Relaxed structures: La2WO6

In La2WO6, every W atom was replaced by Mo or Te. Each began in the structure of La2WO6, and the atoms and the lattice relaxed within its symmetry.

La2MoO6 (R-3), relaxed in PBE (VASP):
{"group": "R-3", "cell": {"a": 6.41, "c": 15.515}, "sites": [["La", "6c", 0, 0, 0.2058], ["Mo", "3a", 0, 0, 0], ["O", "18f", 0.0604, 0.5008, 0.5904]]}

La2TeO6 (R-3), unstable to distortion according to a learned potential, relaxed in PBE (VASP) (doubtful):
{"group": "R-3", "cell": {"a": 5.933, "c": 13.496}, "sites": [["La", "6c", 0, 0, 0.247], ["O", "18f", 0.0424, 0.7558, 0.083], ["Te", "3a", 0, 0, 0]]}
